Relaxed structures: In4N2PSb

Biaxial strain was applied to In4N2PSb in the (0001) plane. Positive strain is tensile. Indices refer to the conventional cell of the ordered crystal (P3m1). The atoms and the rest of the lattice relaxed, so that the only stress is the imposed one.

In4N2PSb (P3m1), relaxed in r2SCAN (our DFT code) (doubtful: the k-mesh, or the interpolation on it, may be too coarse):
{"group": "P3m1", "cell": {"a": 3.924, "c": 13.235}, "sites": [["In", "1a", 0, 0, 0.5257], ["In", "1a", 0, 0, 0.9942], ["In", "1b", "1/3", "2/3", 0.1924], ["In", "1b", "1/3", "2/3", 0.7929], ["N", "1a", 0, 0, 0.1579], ["N", "1b", "1/3", "2/3", 0.9575], ["P", "1a", 0, 0, 0.715], ["Sb", "1b", "1/3", "2/3", 0.4124]]}

In4N2PSb (P3m1), relaxed in GAM (VASP):
{"group": "P3m1", "cell": {"a": 4.009, "c": 13.574}, "sites": [["In", "1a", 0, 0, 0.5296], ["In", "1a", 0, 0, 0.9935], ["In", "1b", "1/3", "2/3", 0.1939], ["In", "1b", "1/3", "2/3", 0.7888], ["N", "1a", 0, 0, 0.1566], ["N", "1b", "1/3", "2/3", 0.9521], ["P", "1a", 0, 0, 0.7161], ["Sb", "1b", "1/3", "2/3", 0.4173]]}

In4N2PSb (P3m1), relaxed in r2SCAN+D3(BJ)-ATM (our DFT code) (doubtful: the k-mesh, or the interpolation on it, may be too coarse):
{"group": "P3m1", "cell": {"a": 3.909, "c": 13.194}, "sites": [["In", "1a", 0, 0, 0.5257], ["In", "1a", 0, 0, 0.9941], ["In", "1b", "1/3", "2/3", 0.1924], ["In", "1b", "1/3", "2/3", 0.793], ["N", "1a", 0, 0, 0.1582], ["N", "1b", "1/3", "2/3", 0.9578], ["P", "1a", 0, 0, 0.7148], ["Sb", "1b", "1/3", "2/3", 0.412]]}

In4N2PSb (P3m1), relaxed in HSEsol (our DFT code):
{"group": "P3m1", "cell": {"a": 3.855, "c": 13.217}, "sites": [["In", "1a", 0, 0, 0.5277], ["In", "1a", 0, 0, 0.9944], ["In", "1b", "1/3", "2/3", 0.1904], ["In", "1b", "1/3", "2/3", 0.7946], ["N", "1a", 0, 0, 0.1577], ["N", "1b", "1/3", "2/3", 0.9573], ["P", "1a", 0, 0, 0.715], ["Sb", "1b", "1/3", "2/3", 0.4108]]}

In4N2PSb (P3m1), relaxed in LDA (CP2K):
{"group": "P3m1", "cell": {"a": 3.859, "c": 13.244}, "sites": [["In", "1a", 0, 0, 0.5278], ["In", "1a", 0, 0, 0.9941], ["In", "1b", "1/3", "2/3", 0.1911], ["In", "1b", "1/3", "2/3", 0.7939], ["N", "1a", 0, 0, 0.1581], ["N", "1b", "1/3", "2/3", 0.957], ["P", "1a", 0, 0, 0.7148], ["Sb", "1b", "1/3", "2/3", 0.4111]]}

In4N2PSb (P3m1), -1% biaxial strain in the (0001) plane, relaxed in r2SCAN (our DFT code) (doubtful: the k-mesh, or the interpolation on it, may be too coarse):
{"group": "P3m1", "cell": {"a": 3.885, "c": 13.365}, "sites": [["In", "1a", 0, 0, 0.5275], ["In", "1a", 0, 0, 0.9945], ["In", "1b", "1/3", "2/3", 0.192], ["In", "1b", "1/3", "2/3", 0.7939], ["N", "1a", 0, 0, 0.1574], ["N", "1b", "1/3", "2/3", 0.9566], ["P", "1a", 0, 0, 0.7145], ["Sb", "1b", "1/3", "2/3", 0.4117]]}

In4N2PSb (P3m1), -1% biaxial strain in the (0001) plane, relaxed in PBEsol (our DFT code):
{"group": "P3m1", "cell": {"a": 3.838, "c": 13.468}, "sites": [["In", "1a", 0, 0, 0.5303], ["In", "1a", 0, 0, 0.9943], ["In", "1b", "1/3", "2/3", 0.1901], ["In", "1b", "1/3", "2/3", 0.7955], ["N", "1a", 0, 0, 0.157], ["N", "1b", "1/3", "2/3", 0.9561], ["P", "1a", 0, 0, 0.7147], ["Sb", "1b", "1/3", "2/3", 0.4101]]}

In4N2PSb (P3m1), -1% biaxial strain in the (0001) plane, relaxed in GAM (VASP):
{"group": "P3m1", "cell": {"a": 3.968, "c": 13.688}, "sites": [["In", "1a", 0, 0, 0.5314], ["In", "1a", 0, 0, 0.9935], ["In", "1b", "1/3", "2/3", 0.1933], ["In", "1b", "1/3", "2/3", 0.7897], ["N", "1a", 0, 0, 0.1559], ["N", "1b", "1/3", "2/3", 0.9515], ["P", "1a", 0, 0, 0.7159], ["Sb", "1b", "1/3", "2/3", 0.4168]]}

In4N2PSb (P3m1), -1% biaxial strain in the (0001) plane, relaxed in r2SCAN+D3(BJ)-ATM (our DFT code) (doubtful: the k-mesh, or the interpolation on it, may be too coarse):
{"group": "P3m1", "cell": {"a": 3.87, "c": 13.326}, "sites": [["In", "1a", 0, 0, 0.5275], ["In", "1a", 0, 0, 0.9945], ["In", "1b", "1/3", "2/3", 0.1922], ["In", "1b", "1/3", "2/3", 0.794], ["N", "1a", 0, 0, 0.1576], ["N", "1b", "1/3", "2/3", 0.9568], ["P", "1a", 0, 0, 0.7142], ["Sb", "1b", "1/3", "2/3", 0.4112]]}

In4N2PSb (P3m1), -1% biaxial strain in the (0001) plane, relaxed in HSEsol (our DFT code):
{"group": "P3m1", "cell": {"a": 3.816, "c": 13.314}, "sites": [["In", "1a", 0, 0, 0.5284], ["In", "1a", 0, 0, 0.9949], ["In", "1b", "1/3", "2/3", 0.1916], ["In", "1b", "1/3", "2/3", 0.795], ["N", "1a", 0, 0, 0.1573], ["N", "1b", "1/3", "2/3", 0.9564], ["P", "1a", 0, 0, 0.714], ["Sb", "1b", "1/3", "2/3", 0.4104]]}

In4N2PSb (P3m1), -1% biaxial strain in the (0001) plane, relaxed in HSE06 (our DFT code):
{"group": "P3m1", "cell": {"a": 3.855, "c": 13.429}, "sites": [["In", "1a", 0, 0, 0.5288], ["In", "1a", 0, 0, 0.9948], ["In", "1b", "1/3", "2/3", 0.1915], ["In", "1b", "1/3", "2/3", 0.7946], ["N", "1a", 0, 0, 0.157], ["N", "1b", "1/3", "2/3", 0.9556], ["P", "1a", 0, 0, 0.7144], ["Sb", "1b", "1/3", "2/3", 0.4113]]}

In4N2PSb (P3m1), -2% biaxial strain in the (0001) plane, relaxed in r2SCAN (our DFT code) (doubtful: the k-mesh, or the interpolation on it, may be too coarse):
{"group": "P3m1", "cell": {"a": 3.846, "c": 13.472}, "sites": [["In", "1a", 0, 0, 0.5286], ["In", "1a", 0, 0, 0.9949], ["In", "1b", "1/3", "2/3", 0.1927], ["In", "1b", "1/3", "2/3", 0.7945], ["N", "1a", 0, 0, 0.157], ["N", "1b", "1/3", "2/3", 0.9556], ["P", "1a", 0, 0, 0.7137], ["Sb", "1b", "1/3", "2/3", 0.4111]]}

In4N2PSb (P3m1), -2% biaxial strain in the (0001) plane, relaxed in PBEsol (our DFT code):
{"group": "P3m1", "cell": {"a": 3.799, "c": 13.58}, "sites": [["In", "1a", 0, 0, 0.5312], ["In", "1a", 0, 0, 0.9948], ["In", "1b", "1/3", "2/3", 0.1913], ["In", "1b", "1/3", "2/3", 0.7961], ["N", "1a", 0, 0, 0.1565], ["N", "1b", "1/3", "2/3", 0.9554], ["P", "1a", 0, 0, 0.7138], ["Sb", "1b", "1/3", "2/3", 0.409]]}

In4N2PSb (P3m1), -2% biaxial strain in the (0001) plane, relaxed in GAM (VASP):
{"group": "P3m1", "cell": {"a": 3.928, "c": 13.818}, "sites": [["In", "1a", 0, 0, 0.5334], ["In", "1a", 0, 0, 0.9934], ["In", "1b", "1/3", "2/3", 0.1923], ["In", "1b", "1/3", "2/3", 0.7908], ["N", "1a", 0, 0, 0.155], ["N", "1b", "1/3", "2/3", 0.9508], ["P", "1a", 0, 0, 0.7159], ["Sb", "1b", "1/3", "2/3", 0.4163]]}

In4N2PSb (P3m1), -2% biaxial strain in the (0001) plane, relaxed in r2SCAN+D3(BJ)-ATM (our DFT code) (doubtful: the k-mesh, or the interpolation on it, may be too coarse):
{"group": "P3m1", "cell": {"a": 3.831, "c": 13.434}, "sites": [["In", "1a", 0, 0, 0.5286], ["In", "1a", 0, 0, 0.9949], ["In", "1b", "1/3", "2/3", 0.1928], ["In", "1b", "1/3", "2/3", 0.7946], ["N", "1a", 0, 0, 0.1573], ["N", "1b", "1/3", "2/3", 0.9558], ["P", "1a", 0, 0, 0.7134], ["Sb", "1b", "1/3", "2/3", 0.4106]]}

In4N2PSb (P3m1), -2% biaxial strain in the (0001) plane, relaxed in HSEsol (our DFT code):
{"group": "P3m1", "cell": {"a": 3.778, "c": 13.438}, "sites": [["In", "1a", 0, 0, 0.5299], ["In", "1a", 0, 0, 0.9953], ["In", "1b", "1/3", "2/3", 0.1917], ["In", "1b", "1/3", "2/3", 0.7959], ["N", "1a", 0, 0, 0.1567], ["N", "1b", "1/3", "2/3", 0.9555], ["P", "1a", 0, 0, 0.7134], ["Sb", "1b", "1/3", "2/3", 0.4097]]}

In4N2PSb (P3m1), -2% biaxial strain in the (0001) plane, relaxed in HSE06 (our DFT code):
{"group": "P3m1", "cell": {"a": 3.816, "c": 13.563}, "sites": [["In", "1a", 0, 0, 0.5305], ["In", "1a", 0, 0, 0.9951], ["In", "1b", "1/3", "2/3", 0.1913], ["In", "1b", "1/3", "2/3", 0.7955], ["N", "1a", 0, 0, 0.1562], ["N", "1b", "1/3", "2/3", 0.9548], ["P", "1a", 0, 0, 0.7139], ["Sb", "1b", "1/3", "2/3", 0.4107]]}

In4N2PSb (P3m1), -3% biaxial strain in the (0001) plane, relaxed in r2SCAN (our DFT code) (doubtful: the k-mesh, or the interpolation on it, may be too coarse):
{"group": "P3m1", "cell": {"a": 3.806, "c": 13.608}, "sites": [["In", "1a", 0, 0, 0.5304], ["In", "1a", 0, 0, 0.9951], ["In", "1b", "1/3", "2/3", 0.1923], ["In", "1b", "1/3", "2/3", 0.7955], ["N", "1a", 0, 0, 0.1564], ["N", "1b", "1/3", "2/3", 0.9547], ["P", "1a", 0, 0, 0.7133], ["Sb", "1b", "1/3", "2/3", 0.4103]]}

In4N2PSb (P3m1), -3% biaxial strain in the (0001) plane, relaxed in PBEsol (our DFT code):
{"group": "P3m1", "cell": {"a": 3.76, "c": 13.743}, "sites": [["In", "1a", 0, 0, 0.5331], ["In", "1a", 0, 0, 0.9952], ["In", "1b", "1/3", "2/3", 0.1911], ["In", "1b", "1/3", "2/3", 0.7973], ["N", "1a", 0, 0, 0.1554], ["N", "1b", "1/3", "2/3", 0.9546], ["P", "1a", 0, 0, 0.7138], ["Sb", "1b", "1/3", "2/3", 0.4074]]}

In4N2PSb (P3m1), -3% biaxial strain in the (0001) plane, relaxed in GAM (VASP):
{"group": "P3m1", "cell": {"a": 3.888, "c": 13.949}, "sites": [["In", "1a", 0, 0, 0.5352], ["In", "1a", 0, 0, 0.9933], ["In", "1b", "1/3", "2/3", 0.1918], ["In", "1b", "1/3", "2/3", 0.7917], ["N", "1a", 0, 0, 0.1541], ["N", "1b", "1/3", "2/3", 0.9501], ["P", "1a", 0, 0, 0.7157], ["Sb", "1b", "1/3", "2/3", 0.416]]}

In4N2PSb (P3m1), -3% biaxial strain in the (0001) plane, relaxed in r2SCAN+D3(BJ)-ATM (our DFT code) (doubtful: the k-mesh, or the interpolation on it, may be too coarse):
{"group": "P3m1", "cell": {"a": 3.792, "c": 13.571}, "sites": [["In", "1a", 0, 0, 0.5303], ["In", "1a", 0, 0, 0.9952], ["In", "1b", "1/3", "2/3", 0.1926], ["In", "1b", "1/3", "2/3", 0.7956], ["N", "1a", 0, 0, 0.1566], ["N", "1b", "1/3", "2/3", 0.9549], ["P", "1a", 0, 0, 0.713], ["Sb", "1b", "1/3", "2/3", 0.4098]]}

In4N2PSb (P3m1), -3% biaxial strain in the (0001) plane, relaxed in HSEsol (our DFT code):
{"group": "P3m1", "cell": {"a": 3.739, "c": 13.556}, "sites": [["In", "1a", 0, 0, 0.531], ["In", "1a", 0, 0, 0.9957], ["In", "1b", "1/3", "2/3", 0.1924], ["In", "1b", "1/3", "2/3", 0.7965], ["N", "1a", 0, 0, 0.1561], ["N", "1b", "1/3", "2/3", 0.9546], ["P", "1a", 0, 0, 0.7127], ["Sb", "1b", "1/3", "2/3", 0.4091]]}

In4N2PSb (P3m1), -3% biaxial strain in the (0001) plane, relaxed in HSE06 (our DFT code):
{"group": "P3m1", "cell": {"a": 3.777, "c": 13.668}, "sites": [["In", "1a", 0, 0, 0.5313], ["In", "1a", 0, 0, 0.9955], ["In", "1b", "1/3", "2/3", 0.1921], ["In", "1b", "1/3", "2/3", 0.7961], ["N", "1a", 0, 0, 0.1557], ["N", "1b", "1/3", "2/3", 0.9539], ["P", "1a", 0, 0, 0.7132], ["Sb", "1b", "1/3", "2/3", 0.4102]]}

In4N2PSb (P3m1), -3% biaxial strain in the (0001) plane, relaxed in LDA (CP2K):
{"group": "P3m1", "cell": {"a": 3.743, "c": 13.625}, "sites": [["In", "1a", 0, 0, 0.5319], ["In", "1a", 0, 0, 0.9954], ["In", "1b", "1/3", "2/3", 0.1927], ["In", "1b", "1/3", "2/3", 0.7963], ["N", "1a", 0, 0, 0.1563], ["N", "1b", "1/3", "2/3", 0.9544], ["P", "1a", 0, 0, 0.7129], ["Sb", "1b", "1/3", "2/3", 0.408]]}

In4N2PSb (P3m1), -3% biaxial strain in the (0001) plane, other dimensions held, relaxed in r2SCAN (our DFT code) (doubtful: the k-mesh, or the interpolation on it, may be too coarse):
{"group": "P3m1", "cell": {"a": 3.806, "c": 13.236}, "sites": [["In", "1a", 0, 0, 0.5277], ["In", "1a", 0, 0, 0.9948], ["In", "1b", "1/3", "2/3", 0.1925], ["In", "1b", "1/3", "2/3", 0.7949], ["N", "1a", 0, 0, 0.1584], ["N", "1b", "1/3", "2/3", 0.9574], ["P", "1a", 0, 0, 0.7132], ["Sb", "1b", "1/3", "2/3", 0.4091]]}

In4N2PSb (P3m1), -3% biaxial strain in the (0001) plane, other dimensions held, relaxed in PBEsol (our DFT code):
{"group": "P3m1", "cell": {"a": 3.76, "c": 13.355}, "sites": [["In", "1a", 0, 0, 0.53], ["In", "1a", 0, 0, 0.995], ["In", "1b", "1/3", "2/3", 0.1917], ["In", "1b", "1/3", "2/3", 0.7964], ["N", "1a", 0, 0, 0.1579], ["N", "1b", "1/3", "2/3", 0.957], ["P", "1a", 0, 0, 0.7131], ["Sb", "1b", "1/3", "2/3", 0.4069]]}

In4N2PSb (P3m1), -3% biaxial strain in the (0001) plane, other dimensions held, relaxed in GAM (VASP):
{"group": "P3m1", "cell": {"a": 3.888, "c": 13.579}, "sites": [["In", "1a", 0, 0, 0.5313], ["In", "1a", 0, 0, 0.9941], ["In", "1b", "1/3", "2/3", 0.1943], ["In", "1b", "1/3", "2/3", 0.7906], ["N", "1a", 0, 0, 0.157], ["N", "1b", "1/3", "2/3", 0.9521], ["P", "1a", 0, 0, 0.7146], ["Sb", "1b", "1/3", "2/3", 0.414]]}

In4N2PSb (P3m1), -3% biaxial strain in the (0001) plane, other dimensions held, relaxed in r2SCAN+D3(BJ)-ATM (our DFT code) (doubtful: the k-mesh, or the interpolation on it, may be too coarse):
{"group": "P3m1", "cell": {"a": 3.792, "c": 13.194}, "sites": [["In", "1a", 0, 0, 0.5276], ["In", "1a", 0, 0, 0.9948], ["In", "1b", "1/3", "2/3", 0.1926], ["In", "1b", "1/3", "2/3", 0.795], ["N", "1a", 0, 0, 0.1586], ["N", "1b", "1/3", "2/3", 0.9577], ["P", "1a", 0, 0, 0.713], ["Sb", "1b", "1/3", "2/3", 0.4086]]}

In4N2PSb (P3m1), -3% biaxial strain in the (0001) plane, other dimensions held, relaxed in HSEsol (our DFT code):
{"group": "P3m1", "cell": {"a": 3.739, "c": 13.221}, "sites": [["In", "1a", 0, 0, 0.5286], ["In", "1a", 0, 0, 0.9953], ["In", "1b", "1/3", "2/3", 0.1922], ["In", "1b", "1/3", "2/3", 0.7962], ["N", "1a", 0, 0, 0.158], ["N", "1b", "1/3", "2/3", 0.9573], ["P", "1a", 0, 0, 0.7125], ["Sb", "1b", "1/3", "2/3", 0.4079]]}

In4N2PSb (P3m1), -3% biaxial strain in the (0001) plane, other dimensions held, relaxed in HSE06 (our DFT code):
{"group": "P3m1", "cell": {"a": 3.777, "c": 13.345}, "sites": [["In", "1a", 0, 0, 0.5291], ["In", "1a", 0, 0, 0.9953], ["In", "1b", "1/3", "2/3", 0.1922], ["In", "1b", "1/3", "2/3", 0.7957], ["N", "1a", 0, 0, 0.1577], ["N", "1b", "1/3", "2/3", 0.9563], ["P", "1a", 0, 0, 0.713], ["Sb", "1b", "1/3", "2/3", 0.4087]]}
